Relaxed structures: Y2PdCuAl4

In Y2PdCuAl4, one Al atom in 16 (12-fold site) was replaced by Zn or Ga. All runs used one cell of 32 atoms, in which the atoms and the lattice relaxed.

Zn substituting for Al (12-fold site) in Y2PdCuAl4 (Amm2), 1 in 16, relaxed in r2SCAN:
32
Lattice="-6.8272 -4.2388 -0.0023 6.8272 -4.2388 0.0023 0.0034 0 10.2223" pbc="T T T"
Y -0.004 -4.239 0.039
Y 0.001 0 0.031
Y -3.435 -4.239 1.51
Y 3.413 -4.239 1.453
Al -1.363 -6.358 2.236
Al 1.354 -6.356 2.248
Al -1.363 -2.12 2.236
Al 1.354 -2.122 2.248
Pd -0.008 -4.239 2.915
Pd 6.817 -4.239 2.877
Cu 3.421 -6.337 3.693
Cu 3.421 -2.141 3.693
Zn -4.708 -4.239 4.437
Al -2.117 -4.239 4.404
Al 2.095 -4.239 4.384
Al 4.735 -4.239 4.37
Y 0.025 -6.394 5.132
Y 0.025 -2.083 5.132
Y -3.409 -6.349 6.562
Y -3.409 -2.129 6.562
Al -1.352 -4.239 7.341
Al 1.362 -4.239 7.339
Al 5.472 -4.239 7.347
Al -5.467 -4.239 7.357
Pd 0.002 -6.354 8.01
Pd 0.002 -2.124 8.01
Cu -3.408 -4.239 8.832
Cu 3.417 -4.239 8.807
Al -2.092 -6.355 9.492
Al 2.096 -6.358 9.488
Al -2.092 -2.123 9.492
Al 2.096 -2.12 9.488

Zn substituting for Al (12-fold site) in Y2PdCuAl4 (Amm2), 1 in 16, relaxed in PBEsol:
32
Lattice="-6.7647 -4.2357 -0.0028 6.7647 -4.2357 0.0028 0.0042 0 10.0951" pbc="T T T"
Y -0.002 -4.236 0.016
Y 0 0 0.007
Y -3.405 -4.236 1.517
Y 3.383 -4.236 1.46
Al -1.357 -6.352 2.169
Al 1.35 -6.351 2.181
Al -1.357 -2.119 2.169
Al 1.35 -2.12 2.181
Pd 6.755 -4.236 2.834
Pd -0.008 -4.236 2.869
Cu 3.39 -6.333 3.662
Cu 3.39 -2.138 3.662
Zn -4.671 -4.236 4.411
Al -2.094 -4.236 4.386
Al 2.069 -4.236 4.365
Al 4.697 -4.236 4.353
Y 0.025 -6.389 5.043
Y 0.025 -2.083 5.043
Y -3.378 -6.344 6.505
Y -3.378 -2.128 6.505
Al -5.409 -4.236 7.221
Al -1.345 -4.236 7.218
Al 1.357 -4.236 7.212
Al 5.416 -4.236 7.219
Pd 0.004 -6.351 7.898
Pd 0.004 -2.121 7.898
Cu -3.378 -4.236 8.736
Cu 3.386 -4.236 8.712
Al 2.071 -6.354 9.408
Al -2.064 -6.35 9.409
Al -2.064 -2.122 9.409
Al 2.071 -2.118 9.408

Zn substituting for Al (12-fold site) in Y2PdCuAl4 (Amm2), 1 in 16, relaxed in HSE06:
32
Lattice="-6.8166 -4.2639 -0.0004 6.8166 -4.2639 0.0004 0.0006 0 10.2081" pbc="T T T"
Y -6.815 -4.264 0.012
Y -0.001 -4.264 0.023
Y -3.427 -4.264 1.526
Y 3.408 -4.264 1.47
Al -1.357 -6.395 2.203
Al 1.349 -6.398 2.223
Al -1.357 -2.133 2.203
Al 1.349 -2.13 2.223
Pd -0.005 -4.264 2.9
Pd 6.792 -4.264 2.858
Cu 3.422 -6.373 3.696
Cu 3.422 -2.155 3.696
Zn -4.717 -4.264 4.442
Al -2.1 -4.264 4.421
Al 2.082 -4.264 4.4
Al 4.736 -4.264 4.389
Y 0.015 -6.425 5.111
Y 0.015 -2.103 5.111
Y -3.405 -6.386 6.577
Y -3.405 -2.142 6.577
Al -5.466 -4.264 7.322
Al -1.348 -4.264 7.31
Al 1.355 -4.264 7.305
Al 5.464 -4.264 7.309
Pd -0.001 -6.392 7.992
Pd -0.001 -2.136 7.992
Cu -3.406 -4.264 8.831
Cu 3.409 -4.264 8.805
Al -2.081 -6.392 9.503
Al 2.082 -6.396 9.498
Al -2.081 -2.136 9.503
Al 2.082 -2.132 9.498

Ga substituting for Al (12-fold site) in Y2PdCuAl4 (Amm2), 1 in 16, relaxed in r2SCAN:
32
Lattice="-6.7998 -4.2572 -0.0115 6.7998 -4.2572 0.0115 0.0173 0 10.2033" pbc="T T T"
Y -0.012 -4.257 0.015
Y 6.789 -4.257 0.045
Y -3.421 -4.257 1.491
Y 3.4 -4.257 1.474
Al -1.358 -6.384 2.232
Al 1.345 -6.37 2.188
Al -1.358 -2.13 2.232
Al 1.345 -2.145 2.188
Pd -6.781 -4.257 2.872
Pd 0.001 -4.257 2.891
Cu 3.386 -6.377 3.703
Cu 3.386 -2.137 3.703
Al -2.077 -4.257 4.394
Al 2.088 -4.257 4.397
Al 4.722 -4.257 4.386
Ga -4.693 -4.257 4.465
Y 0.039 -6.411 5.109
Y 0.039 -2.103 5.109
Y -3.379 -6.385 6.563
Y -3.379 -2.129 6.563
Al -1.334 -4.257 7.31
Al 1.368 -4.257 7.315
Al 5.467 -4.257 7.334
Al -5.425 -4.257 7.354
Pd 0.017 -6.387 7.981
Pd 0.017 -2.128 7.981
Cu -3.374 -4.257 8.812
Cu 3.414 -4.257 8.807
Al -2.069 -6.387 9.481
Al 2.095 -6.385 9.489
Al -2.069 -2.127 9.481
Al 2.095 -2.129 9.489

Ga substituting for Al (12-fold site) in Y2PdCuAl4 (Amm2), 1 in 16, relaxed in PBEsol:
32
Lattice="-6.7395 -4.2478 -0.0109 6.7395 -4.2478 0.0109 0.0164 0 10.094" pbc="T T T"
Y 6.73 -4.248 0.024
Y -3.391 -4.248 1.494
Y 3.37 -4.248 1.478
Al 1.34 -6.357 2.138
Al 1.34 -2.139 2.138
Al -1.353 -6.37 2.176
Al -1.353 -2.125 2.176
Pd -6.722 -4.248 2.833
Pd -0.001 -4.248 2.851
Cu 3.356 -6.364 3.676
Cu 3.356 -2.131 3.676
Ga -4.66 -4.248 4.437
Al -2.053 -4.248 4.378
Al 2.061 -4.248 4.378
Al 4.686 -4.248 4.369
Y 0.038 -6.396 5.037
Y 0.038 -2.099 5.037
Y -3.35 -6.37 6.512
Y -3.35 -2.126 6.512
Al -5.37 -4.248 7.237
Al -1.329 -4.248 7.203
Al 1.364 -4.248 7.208
Al 5.41 -4.248 7.221
Pd 0.017 -6.373 7.887
Pd 0.017 -2.123 7.887
Cu -3.346 -4.248 8.73
Cu 3.385 -4.248 8.724
Al -2.044 -6.372 9.411
Al 2.069 -6.371 9.415
Al -2.044 -2.123 9.411
Al 2.069 -2.124 9.415
Y 0.006 -4.248 10.092

Ga substituting for Al (12-fold site) in Y2PdCuAl4 (Amm2), 1 in 16, relaxed in HSE06:
32
Lattice="-6.7801 -4.2851 -0.0101 6.7801 -4.2851 0.0101 0.0152 0 10.1838" pbc="T T T"
Y 6.771 -4.285 0.023
Y -3.41 -4.285 1.509
Y 3.389 -4.285 1.493
Al -1.352 -6.425 2.2
Al 1.338 -6.414 2.163
Al 1.338 -2.156 2.163
Al -1.352 -2.145 2.2
Pd -6.768 -4.285 2.856
Pd 0.001 -4.285 2.874
Cu 3.377 -6.419 3.708
Cu 3.377 -2.151 3.708
Al -2.057 -4.285 4.411
Al 2.07 -4.285 4.412
Al 4.717 -4.285 4.403
Ga -4.691 -4.285 4.47
Y 0.035 -6.451 5.084
Y 0.035 -2.119 5.084
Y -3.37 -6.426 6.574
Y -3.37 -2.144 6.574
Al -5.415 -4.285 7.308
Al -1.329 -4.285 7.272
Al 1.36 -4.285 7.275
Al 5.452 -4.285 7.289
Pd 0.015 -6.429 7.958
Pd 0.015 -2.141 7.958
Cu -3.368 -4.285 8.807
Cu 3.404 -4.285 8.8
Al -2.055 -6.428 9.489
Al 2.077 -6.427 9.492
Al -2.055 -2.142 9.489
Al 2.077 -2.143 9.492
Y 0.005 -4.285 10.181
